Relaxed structures: NbO

One point defect at a time was put into NbO: O vacancy; Nb vacancy; H interstitial. The perfect cell has 24 atoms. Its lattice was held, and the atoms relaxed.

A neutral O vacancy in NbO (Pm-3m), 24-atom cell, relaxed in PBEsol:
{"group": "I4/mmm", "cell": {"a": 8.382, "c": 8.382}, "sites": [["Nb", "8f", 0.25, 0.25, 0.25], ["Nb", "8i", 0, 0.2392, 0], ["Nb", "8j", 0, 0.253, 0.5], ["O", "2b", 0, 0, 0.5], ["O", "4c", 0, 0.5, 0], ["O", "16n", 0, 0.2527, 0.2515]]}

A neutral Nb vacancy in NbO (Pm-3m), 24-atom cell, relaxed in PBEsol:
{"group": "I4/mmm", "cell": {"a": 8.382, "c": 8.382}, "sites": [["Nb", "2b", 0, 0, 0.5], ["Nb", "4c", 0, 0.5, 0], ["Nb", "16n", 0, 0.2543, 0.2433], ["O", "8f", 0.25, 0.25, 0.25], ["O", "8i", 0, 0.253, 0], ["O", "8j", 0, 0.2493, 0.5]]}

A neutral H interstitial in NbO (Pm-3m), 24-atom cell, relaxed in PBEsol:
{"group": "Im-3m", "cell": {"a": 8.382}, "sites": [["H", "2a", 0, 0, 0], ["Nb", "12d", 0, 0.25, 0.5], ["Nb", "12e", 0, 0, 0.2506], ["O", "24h", 0, 0.2503, 0.2503]]}
